Crystal record: K2SrCo2F8 (R-3m)

The starting structure is that of K2SrBe2F8 (R-3m), with Be replaced by Co.

VASP relaxed the atoms and the lattice in PBE+U, with PBE PAW potentials (F, K_sv, Co, Sr_sv), a 520 eV cutoff, Gaussian smearing of 0.05 eV, U = 3.32 eV on Co d and 5×5×5 k-points along the computed cell's own vectors. r2SCAN was run once at that geometry, with no U, from the same starting spins. The spins are collinear and spin–orbit coupling is left out, so no moment has an orbital part. An atom's moment is the part within a sphere round it, so the atoms' moments needn't add up to the cell's. In a test, such moments on V to Ni lay typically 0.2 to 0.4 μB from measured ordered moments. In a test, a search of spin orders like the one below ended with antiparallel spins for three in four known antiferromagnets, and with parallel ones for seven in eight ferromagnets.

Computing times, on virtual CPUs of a shared server
Method | k-points | Work | Runs | Total CPU time
PBE+U (VASP) | 5×5×5 | 1 cell of 13 atoms, relaxed | 5 | 4 h
r2SCAN (VASP) | 5×5×5 | 1 cell of 13 atoms, fixed geometry | 1 | 54 min
A total includes any relaxation, mostly from another method's geometry, and further runs for band edges, spin states, other properties or references, whose cells and meshes can differ.

A machine-learned potential finds that the relaxed structure, once disturbed, distorts and gains about 40 meV per atom or more. The PBE+U formation energy is against the pure elements, each relaxed by the same method but with no U on Co. It includes the fitted corrections of Wang et al. (2021) that the Materials Project uses: −0.462 eV for each F and −1.638 eV for each Co. In a test on known compounds, such values lay typically 0.05 eV per atom from measured enthalpies, and over 0.18 in one case of ten. It doesn't show whether the crystal is stable against other compounds.

The crystal is trigonal (R-3m). Its 13-atom cell in POSCAR format:
K2SrCo2F8
1.0
-6.1519 0 0
3.076 -5.3277 0
3.076 1.7759 6.9503
F K Co Sr
8 2 2 1
Direct
0.9757 0.7504 0.7261
0.5008 0.7504 0.7261
0.9757 0.2253 0.7261
0.6187 0.3093 0.928
0.3813 0.6907 0.072
0.4992 0.2496 0.2739
0.0243 0.7747 0.2739
0.0243 0.2496 0.2739
0.3839 0.1919 0.5758
0.6161 0.8081 0.4242
0.1998 0.5999 0.7997
0.8002 0.4001 0.2003
0 0 0

Spin moments in μB, in the same order of atoms:
PBE+U: 0.04 0.04 0.04 0.06 0.06 0.04 0.04 0.04 0.00 0.00 2.74 2.74 0.00
r2SCAN: 0.05 0.05 0.05 0.07 0.07 0.05 0.05 0.05 0.00 0.00 2.70 2.70 0.00

Property | Method and value
Net spin moment of the 13-atom cell | PBE+U gives 6.00 μB, r2SCAN gives 6.00 μB
Formation energy | PBE+U gives −2.926 eV/atom
Volume | PBE+U gives 17.52 Å³ per atom

In PBE+U the state given has parallel spins, and a gap at the computed k-points. Its spins started with sizes of 4 μB on Co. The crystal was first relaxed from a start with parallel spins, and two other patterns of signs were then tried at that geometry. The first state is the one given. The nearest other had antiparallel spins that cancel, and lay within 1 meV per atom of Co of it, above or below. So small a difference leaves the true order open. The relaxation kept the symmetry of the atoms and their starting spins. Any distortions of under 0.02 Å were then averaged out.